Relaxed structures: WSiC2

The amount of P in WSiC2 was varied, by putting it in place of one C atom (next to 3 Si and 1 W) in cells of 32 and 8 atoms. In each cell the atoms and the lattice relaxed.

P substituting for C (next to 3 Si and 1 W) in WSiC2 (P3m1), 6.25% P, relaxed in PBEsol (GPAW):
{"group": "P3m1", "cell": {"a": 6.255, "c": 11.146}, "sites": [["C", "1a", 0, 0, 0.4984], ["C", "1a", 0, 0, 0.9787], ["C", "1c", "2/3", "1/3", 0.7322], ["C", "3d", 0.1694, 0.3387, 0.7221], ["C", "3d", 0.3308, 0.1654, 0.2709], ["C", "3d", 0.5015, 0.0029, 0.5004], ["C", "3d", 0.5198, 0.0396, 0.9995], ["P", "1b", "1/3", "2/3", 0.2421], ["Si", "1a", 0, 0, 0.3258], ["Si", "1c", "2/3", "1/3", 0.5632], ["Si", "3d", 0.1666, 0.3331, 0.5528], ["Si", "3d", 0.5131, 0.0262, 0.3306], ["W", "1a", 0, 0, 0.8011], ["W", "1b", "1/3", "2/3", 0.0232], ["W", "3d", 0.0096, 0.5048, 0.8186], ["W", "3d", 0.3139, 0.1569, 0.0807]]}

P substituting for C (next to 3 Si and 1 W) in WSiC2 (P3m1), 25% P, relaxed in PBEsol (GPAW):
8
Lattice="1.582 -2.7402 0 -3.1641 0 0 0 0 -11.8475" pbc="T T T"
C -1.582 -0.913 -11.538
W -1.582 -0.913 -9.553
C 0 -1.827 -8.589
Si 0 -1.827 -6.723
C -1.582 -0.913 -6.083
Si -1.582 -0.913 -4.214
P 0 0 -2.997
W 0 0 -0.631
